Relaxed structures: TiAl3

A uniaxial stress strained TiAl3 along [110]. Positive strain is tensile. The atoms and the rest of the lattice relaxed, so that the only stress is the imposed one.

TiAl3 (I4/mmm), -0.8% uniaxial strain along [110], relaxed in PBE (VASP):
{"group": "Fmmm", "cell": {"a": 5.395, "b": 5.439, "c": 8.627}, "sites": [["Al", "4b", 0, 0, 0.5], ["Al", "8f", 0.25, 0.25, 0.25], ["Ti", "4a", 0, 0, 0]]}

TiAl3 (I4/mmm), -0.8% uniaxial strain along [110], relaxed in LDA (GPAW):
{"group": "Fmmm", "cell": {"a": 5.309, "b": 5.352, "c": 8.493}, "sites": [["Al", "4b", 0, 0, 0.5], ["Al", "8f", 0.25, 0.25, 0.25], ["Ti", "4a", 0, 0, 0]]}

TiAl3 (I4/mmm), -0.8% uniaxial strain along [110], relaxed in r2SCAN (VASP):
{"group": "Fmmm", "cell": {"a": 5.363, "b": 5.407, "c": 8.563}, "sites": [["Al", "4b", 0, 0, 0.5], ["Al", "8f", 0.25, 0.25, 0.25], ["Ti", "4a", 0, 0, 0]]}

TiAl3 (I4/mmm), -1.6% uniaxial strain along [110], relaxed in PBE (VASP):
{"group": "Fmmm", "cell": {"a": 5.352, "b": 5.44, "c": 8.642}, "sites": [["Al", "4b", 0, 0, 0.5], ["Al", "8f", 0.25, 0.25, 0.25], ["Ti", "4a", 0, 0, 0]]}

TiAl3 (I4/mmm), -1.6% uniaxial strain along [110], relaxed in LDA (GPAW):
{"group": "Fmmm", "cell": {"a": 5.266, "b": 5.352, "c": 8.508}, "sites": [["Al", "4b", 0, 0, 0.5], ["Al", "8f", 0.25, 0.25, 0.25], ["Ti", "4a", 0, 0, 0]]}

TiAl3 (I4/mmm), -1.6% uniaxial strain along [110], relaxed in r2SCAN (VASP):
{"group": "Fmmm", "cell": {"a": 5.32, "b": 5.407, "c": 8.578}, "sites": [["Al", "4b", 0, 0, 0.5], ["Al", "8f", 0.25, 0.25, 0.25], ["Ti", "4a", 0, 0, 0]]}

TiAl3 (I4/mmm), -2.4% uniaxial strain along [110], relaxed in PBE (VASP):
{"group": "Fmmm", "cell": {"a": 5.308, "b": 5.44, "c": 8.656}, "sites": [["Al", "4b", 0, 0, 0.5], ["Al", "8f", 0.25, 0.25, 0.25], ["Ti", "4a", 0, 0, 0]]}

TiAl3 (I4/mmm), -2.4% uniaxial strain along [110], relaxed in LDA (GPAW):
{"group": "Fmmm", "cell": {"a": 5.223, "b": 5.352, "c": 8.522}, "sites": [["Al", "4b", 0, 0, 0.5], ["Al", "8f", 0.25, 0.25, 0.25], ["Ti", "4a", 0, 0, 0]]}

TiAl3 (I4/mmm), -2.4% uniaxial strain along [110], relaxed in r2SCAN (VASP):
{"group": "Fmmm", "cell": {"a": 5.277, "b": 5.407, "c": 8.593}, "sites": [["Al", "4b", 0, 0, 0.5], ["Al", "8f", 0.25, 0.25, 0.25], ["Ti", "4a", 0, 0, 0]]}

TiAl3 (I4/mmm), -2.4% uniaxial strain along [110], other dimensions held, relaxed in PBE (VASP):
{"group": "Fmmm", "cell": {"a": 5.308, "b": 5.439, "c": 8.613}, "sites": [["Al", "4b", 0, 0, 0.5], ["Al", "8f", 0.25, 0.25, 0.25], ["Ti", "4a", 0, 0, 0]]}

TiAl3 (I4/mmm), -2.4% uniaxial strain along [110], other dimensions held, relaxed in LDA (GPAW):
{"group": "Fmmm", "cell": {"a": 5.223, "b": 5.352, "c": 8.479}, "sites": [["Al", "4b", 0, 0, 0.5], ["Al", "8f", 0.25, 0.25, 0.25], ["Ti", "4a", 0, 0, 0]]}

TiAl3 (I4/mmm), -2.4% uniaxial strain along [110], other dimensions held, relaxed in r2SCAN (VASP):
{"group": "Fmmm", "cell": {"a": 5.277, "b": 5.407, "c": 8.549}, "sites": [["Al", "4b", 0, 0, 0.5], ["Al", "8f", 0.25, 0.25, 0.25], ["Ti", "4a", 0, 0, 0]]}
